Orthorhombic Nb3Ru6InGa2 from first principles

This crystal was derived from VRu2Ga (Fm-3m) by replacing V by Nb, then replacing 33.3% of the Ga by In in an ordered pattern.

Method
Structure relaxed by r2SCAN in a DFT program. Relaxed separately: PBEsol and the machine-learned potential PET-OMAD-S.

Computing times, on virtual CPUs of a shared AMD EPYC server
Method | k-points | One run
r2SCAN | 7×7×7 | 74 s on 1 CPU
PBEsol | 7×7×7 | 83 s on 1 CPU
r2SCAN+SOC | 7×7×7 | 83 s on 4 CPUs
HSE12s | 7×7×7 | 55 s on 12 CPUs
HSE06 | 7×7×7 | 52 s on 12 CPUs
PET-OMAD-S | n/a | under 1 s on 1 CPU
One run is the wall time to compute the 12-atom cell from scratch, at fixed geometry with those k-points, plus any analysis of its bands, orbitals and charges, which differs between methods.

The density of states is a broadened average over interpolated bands, and can be 20% or more from the value at the Fermi level itself.

Properties
Property | Method and value
Formation energy (eV/atom) | r2SCAN gives −0.507, PBEsol gives −0.411, PET-OMAD-S gives −0.408
Volume per atom (Å³) | r2SCAN gives 15.04, PBEsol gives 14.81, PET-OMAD-S gives 14.80
Bulk modulus (GPa) | PBEsol gives 247, PET-OMAD-S gives 227
Density of states within 0.4 eV of E_F (states/eV per atom) | r2SCAN gives 0.14, PBEsol gives 0.16
Shear modulus (GPa) | PBEsol gives 113, PET-OMAD-S gives 112

It has no band gap in r2SCAN, and the states at the Fermi level are mainly Nb d and Ru d. The hybrid HSE06 in a DFT program disagrees on the formation energy, giving −0.679 eV/atom.

Stability
At 0 K, r2SCAN finds no imaginary vibration at the zone centre. Its r2SCAN energy of mixing from NbRu2Ga and NbRu2In in the Fm-3m structure is +9 meV/atom.

Structure
The crystal is orthorhombic (Immm). Its primitive cell in extended XYZ format, in Å:
12
Lattice="0 3.1086 3.1086 6.2269 0 0 3.1135 6.2166 -3.108" pbc="T T T"
Nb 0 0 0
Nb 3.113 3.116 -0.008
Nb 6.227 6.209 0.008
In 3.113 0 0
Ga 6.227 3.111 -0.002
Ga 3.113 6.214 0.003
Ru 1.502 1.554 1.554
Ru 4.697 4.691 1.526
Ru 7.81 4.634 -1.526
Ru 4.725 1.554 1.554
Ru 1.53 4.691 1.526
Ru 4.644 4.634 -1.526